Relaxed structures: In3BN4

In In3BN4, one B atom in 8 was replaced by Be, Si or Ge. All runs used one cell of 64 atoms, in which the atoms and the lattice relaxed.

In3BN4 (P-43m), relaxed in r2SCAN+SOC:
{"group": "P-43m", "cell": {"a": 4.64}, "sites": [["B", "1a", 0, 0, 0], ["In", "3c", 0, 0.5, 0.5], ["N", "4e", 0.2042, 0.2042, 0.2042]]}

Be substituting for B in In3BN4 (P-43m), 1 in 8, relaxed in r2SCAN:
{"group": "P-43m", "cell": {"a": 9.309}, "sites": [["B", "1b", 0.5, 0.5, 0.5], ["B", "3c", 0, 0.5, 0.5], ["B", "3d", 0, 0, 0.5], ["Be", "1a", 0, 0, 0], ["In", "12i", 0.0005, 0.2521, 0.7479], ["In", "12i", 0.25, 0.25, 0.5005], ["N", "4e", 0.1128, 0.1128, 0.8872], ["N", "4e", 0.3982, 0.3982, 0.3982], ["N", "12i", 0.102, 0.3993, 0.6007], ["N", "12i", 0.1023, 0.1023, 0.3989]]}

Be substituting for B in In3BN4 (P-43m), 1 in 8, relaxed in PBEsol:
{"group": "P-43m", "cell": {"a": 9.283}, "sites": [["B", "1b", 0.5, 0.5, 0.5], ["B", "3c", 0, 0.5, 0.5], ["B", "3d", 0, 0, 0.5], ["Be", "1a", 0, 0, 0], ["In", "12i", 0.0004, 0.2521, 0.7479], ["In", "12i", 0.25, 0.25, 0.5005], ["N", "4e", 0.1124, 0.1124, 0.8876], ["N", "4e", 0.3985, 0.3985, 0.3985], ["N", "12i", 0.1016, 0.3996, 0.6004], ["N", "12i", 0.1019, 0.1019, 0.3992]]}

Be substituting for B in In3BN4 (P-43m), 1 in 8, relaxed in r2SCAN+SOC:
{"group": "P-43m", "cell": {"a": 9.307}, "sites": [["B", "1b", 0.5, 0.5, 0.5], ["B", "3c", 0, 0.5, 0.5], ["B", "3d", 0, 0, 0.5], ["Be", "1a", 0, 0, 0], ["In", "12i", 0.0005, 0.2521, 0.7479], ["In", "12i", 0.25, 0.25, 0.5005], ["N", "4e", 0.1128, 0.1128, 0.8872], ["N", "4e", 0.3982, 0.3982, 0.3982], ["N", "12i", 0.102, 0.3992, 0.6008], ["N", "12i", 0.1023, 0.1023, 0.3989]]}

Si substituting for B in In3BN4 (P-43m), 1 in 8, relaxed in r2SCAN:
{"group": "P-43m", "cell": {"a": 9.322}, "sites": [["B", "1b", 0.5, 0.5, 0.5], ["B", "3c", 0, 0.5, 0.5], ["B", "3d", 0, 0, 0.5], ["In", "12i", 0.002, 0.2545, 0.2545], ["In", "12i", 0.2508, 0.2508, 0.4997], ["N", "4e", 0.1097, 0.1097, 0.8903], ["N", "4e", 0.3984, 0.3984, 0.3984], ["N", "12i", 0.1019, 0.1019, 0.3982], ["N", "12i", 0.1028, 0.3991, 0.6009], ["Si", "1a", 0, 0, 0]]}

Si substituting for B in In3BN4 (P-43m), 1 in 8, relaxed in PBEsol:
{"group": "P-43m", "cell": {"a": 9.297}, "sites": [["B", "1b", 0.5, 0.5, 0.5], ["B", "3c", 0, 0.5, 0.5], ["B", "3d", 0, 0, 0.5], ["In", "12i", 0.0022, 0.2547, 0.2547], ["In", "12i", 0.2508, 0.2508, 0.4997], ["N", "4e", 0.1102, 0.1102, 0.8898], ["N", "4e", 0.3989, 0.3989, 0.3989], ["N", "12i", 0.1015, 0.1015, 0.3987], ["N", "12i", 0.1024, 0.3995, 0.6005], ["Si", "1a", 0, 0, 0]]}

Si substituting for B in In3BN4 (P-43m), 1 in 8, relaxed in r2SCAN+SOC:
{"group": "P-43m", "cell": {"a": 9.321}, "sites": [["B", "1b", 0.5, 0.5, 0.5], ["B", "3c", 0, 0.5, 0.5], ["B", "3d", 0, 0, 0.5], ["In", "12i", 0.0021, 0.2545, 0.2545], ["In", "12i", 0.2508, 0.2508, 0.4996], ["N", "4e", 0.1098, 0.1098, 0.8902], ["N", "4e", 0.3984, 0.3984, 0.3984], ["N", "12i", 0.1019, 0.1019, 0.3982], ["N", "12i", 0.1029, 0.399, 0.601], ["Si", "1a", 0, 0, 0]]}

Ge substituting for B in In3BN4 (P-43m), 1 in 8, relaxed in r2SCAN:
{"group": "P-43m", "cell": {"a": 9.342}, "sites": [["B", "1b", 0.5, 0.5, 0.5], ["B", "3c", 0, 0.5, 0.5], ["B", "3d", 0, 0, 0.5], ["Ge", "1a", 0, 0, 0], ["In", "12i", 0.0028, 0.2565, 0.2565], ["In", "12i", 0.2511, 0.2511, 0.4999], ["N", "4e", 0.1163, 0.1163, 0.8837], ["N", "4e", 0.3985, 0.3985, 0.3985], ["N", "12i", 0.1022, 0.1022, 0.3986], ["N", "12i", 0.1031, 0.3997, 0.6003]]}

Ge substituting for B in In3BN4 (P-43m), 1 in 8, relaxed in PBEsol:
{"group": "P-43m", "cell": {"a": 9.317}, "sites": [["B", "1b", 0.5, 0.5, 0.5], ["B", "3c", 0, 0.5, 0.5], ["B", "3d", 0, 0, 0.5], ["Ge", "1a", 0, 0, 0], ["In", "12i", 0.003, 0.2567, 0.2567], ["In", "12i", 0.2511, 0.2511, 0.5], ["N", "4e", 0.1168, 0.1168, 0.8832], ["N", "4e", 0.399, 0.399, 0.399], ["N", "12i", 0.1018, 0.1018, 0.3991], ["N", "12i", 0.1027, 0.4001, 0.5999]]}

Ge substituting for B in In3BN4 (P-43m), 1 in 8, relaxed in r2SCAN+SOC:
{"group": "P-43m", "cell": {"a": 9.34}, "sites": [["B", "1b", 0.5, 0.5, 0.5], ["B", "3c", 0, 0.5, 0.5], ["B", "3d", 0, 0, 0.5], ["Ge", "1a", 0, 0, 0], ["In", "12i", 0.0028, 0.2565, 0.2565], ["In", "12i", 0.2511, 0.2511, 0.4999], ["N", "4e", 0.1163, 0.1163, 0.8837], ["N", "4e", 0.3985, 0.3985, 0.3985], ["N", "12i", 0.1022, 0.1022, 0.3986], ["N", "12i", 0.1031, 0.3997, 0.6003]]}
